Monoclinic Y6CAs2S3 from first principles

This crystal was derived from Y6CP2S3 (C2/m) by replacing P by As.

How was it computed?
The geometry is from r2SCAN (VASP, 520 eV cutoff) under symmetry constraints. Values from PBEsol (VASP), the machine-learned potential MACE-MPA-0 and SG4 (VASP) follow a separate relaxation.

Computing times, on virtual CPUs of a shared Intel Xeon server
Method | k-points | One run
r2SCAN (VASP) | 9×5×9 | 3.9 min on 16 CPUs
PBEsol (VASP) | 9×5×9 | 3.3 min on 8 CPUs
SG4 (VASP) | 9×5×9 | 3.4 min on 8 CPUs
MACE-MPA-0 | n/a | under 1 s on 1 CPU
One run is the wall time to compute the 12-atom cell from scratch, at fixed geometry with those k-points, plus any analysis of its bands, orbitals and charges, which differs between methods.

The formation energy's elemental references include diamond-cubic C and the S8 molecule. SG4 is a GGA for solids, built on the semiclassical atom's expansion to fourth order. The density of states is a broadened average over interpolated bands, and can be 20% or more from the value at the Fermi level itself.

Where are the atoms?
The crystal is monoclinic (C2/m). Its primitive cell in extended XYZ format, in Å:
12
Lattice="0 3.9135 0 -1.8334 0 7.7414 8.616 -1.9568 0.029" pbc="T T T"
C 0 0 0
As 4.518 0 5.186
As 2.265 1.957 2.584
S -0.917 0 3.871
S 5.425 0 1.297
S 1.358 1.957 6.473
Y 2.453 0 0.572
Y 4.33 1.957 7.198
Y 1.753 0 4.53
Y 5.029 1.957 3.24
Y -1.431 1.957 6.068
Y 8.213 0 1.702

What does the calculation predict?
Property | r2SCAN | PBEsol | MACE-MPA-0 | SG4
Formation energy (eV/atom) | −1.912 | −1.700 | −1.627 | −1.658
Volume per atom (Å³) | 21.77 | 20.97 | 21.89 | 20.89
Bulk modulus (GPa) | n/a | n/a | 79 | n/a
Density of states within 0.4 eV of E_F (states/eV per atom) | 0.25 | 0.25 | n/a | 0.25

It has no band gap in r2SCAN, and the states at the Fermi level are mainly Y d.

What is known of its stability?
At 0 K, MACE-MPA-0 finds no imaginary vibration in a supercell of 24 atoms.